Relaxed structures: W3VS7Se

Biaxial strain was applied to W3VS7Se in the (0001) plane. Positive strain is tensile. The atoms and the rest of the lattice relaxed, so that the only stress is the imposed one.

W3VS7Se (P3m1), spin-polarized, relaxed in PBE+D3(BJ) (VASP):
{"group": "P3m1", "cell": {"a": 3.167, "c": 24.071}, "sites": [["S", "1b", "1/3", "2/3", 0.3118], ["S", "1b", "1/3", "2/3", 0.4421], ["S", "1b", "1/3", "2/3", 0.9414], ["S", "1c", "2/3", "1/3", 0.0608], ["S", "1c", "2/3", "1/3", 0.1912], ["S", "1c", "2/3", "1/3", 0.5616], ["S", "1c", "2/3", "1/3", 0.6839], ["Se", "1b", "1/3", "2/3", 0.8045], ["V", "1b", "1/3", "2/3", 0.6227], ["W", "1b", "1/3", "2/3", 0.126], ["W", "1c", "2/3", "1/3", 0.377], ["W", "1c", "2/3", "1/3", 0.8769]]}

W3VS7Se (P3m1), -2% biaxial strain in the (0001) plane, spin-polarized, relaxed in PBE+D3(BJ) (VASP):
{"group": "P3m1", "cell": {"a": 3.104, "c": 24.228}, "sites": [["S", "1b", "1/3", "2/3", 0.3112], ["S", "1b", "1/3", "2/3", 0.4427], ["S", "1b", "1/3", "2/3", 0.9421], ["S", "1c", "2/3", "1/3", 0.0603], ["S", "1c", "2/3", "1/3", 0.1917], ["S", "1c", "2/3", "1/3", 0.5613], ["S", "1c", "2/3", "1/3", 0.6842], ["Se", "1b", "1/3", "2/3", 0.8039], ["V", "1b", "1/3", "2/3", 0.6227], ["W", "1b", "1/3", "2/3", 0.126], ["W", "1c", "2/3", "1/3", 0.377], ["W", "1c", "2/3", "1/3", 0.8769]]}

W3VS7Se (P3m1), -1% biaxial strain in the (0001) plane, spin-polarized, relaxed in PBE+D3(BJ) (VASP):
{"group": "P3m1", "cell": {"a": 3.135, "c": 24.154}, "sites": [["S", "1b", "1/3", "2/3", 0.3115], ["S", "1b", "1/3", "2/3", 0.4424], ["S", "1b", "1/3", "2/3", 0.9418], ["S", "1c", "2/3", "1/3", 0.0606], ["S", "1c", "2/3", "1/3", 0.1914], ["S", "1c", "2/3", "1/3", 0.5615], ["S", "1c", "2/3", "1/3", 0.684], ["Se", "1b", "1/3", "2/3", 0.8043], ["V", "1b", "1/3", "2/3", 0.6227], ["W", "1b", "1/3", "2/3", 0.126], ["W", "1c", "2/3", "1/3", 0.3769], ["W", "1c", "2/3", "1/3", 0.8769]]}

W3VS7Se (P3m1), +1% biaxial strain in the (0001) plane, spin-polarized, relaxed in PBE+D3(BJ) (VASP):
{"group": "P3m1", "cell": {"a": 3.199, "c": 23.997}, "sites": [["S", "1b", "1/3", "2/3", 0.3121], ["S", "1b", "1/3", "2/3", 0.4419], ["S", "1b", "1/3", "2/3", 0.941], ["S", "1c", "2/3", "1/3", 0.0611], ["S", "1c", "2/3", "1/3", 0.1909], ["S", "1c", "2/3", "1/3", 0.5618], ["S", "1c", "2/3", "1/3", 0.6838], ["Se", "1b", "1/3", "2/3", 0.8047], ["V", "1b", "1/3", "2/3", 0.6228], ["W", "1b", "1/3", "2/3", 0.126], ["W", "1c", "2/3", "1/3", 0.377], ["W", "1c", "2/3", "1/3", 0.8768]]}

W3VS7Se (P3m1), +2% biaxial strain in the (0001) plane, spin-polarized, relaxed in PBE+D3(BJ) (VASP):
{"group": "P3m1", "cell": {"a": 3.23, "c": 23.923}, "sites": [["S", "1b", "1/3", "2/3", 0.3125], ["S", "1b", "1/3", "2/3", 0.4418], ["S", "1b", "1/3", "2/3", 0.9407], ["S", "1c", "2/3", "1/3", 0.0613], ["S", "1c", "2/3", "1/3", 0.1906], ["S", "1c", "2/3", "1/3", 0.562], ["S", "1c", "2/3", "1/3", 0.6837], ["Se", "1b", "1/3", "2/3", 0.8049], ["V", "1b", "1/3", "2/3", 0.6228], ["W", "1b", "1/3", "2/3", 0.1259], ["W", "1c", "2/3", "1/3", 0.3771], ["W", "1c", "2/3", "1/3", 0.8767]]}

W3VS7Se (P3m1), +2% biaxial strain in the (0001) plane, other dimensions held, spin-polarized, relaxed in PBE+D3(BJ) (VASP):
{"group": "P3m1", "cell": {"a": 3.23, "c": 24.073}, "sites": [["S", "1b", "1/3", "2/3", 0.3127], ["S", "1b", "1/3", "2/3", 0.4413], ["S", "1b", "1/3", "2/3", 0.9404], ["S", "1c", "2/3", "1/3", 0.0616], ["S", "1c", "2/3", "1/3", 0.1902], ["S", "1c", "2/3", "1/3", 0.5624], ["S", "1c", "2/3", "1/3", 0.6835], ["Se", "1b", "1/3", "2/3", 0.8054], ["V", "1b", "1/3", "2/3", 0.6229], ["W", "1b", "1/3", "2/3", 0.1259], ["W", "1c", "2/3", "1/3", 0.377], ["W", "1c", "2/3", "1/3", 0.8768]]}
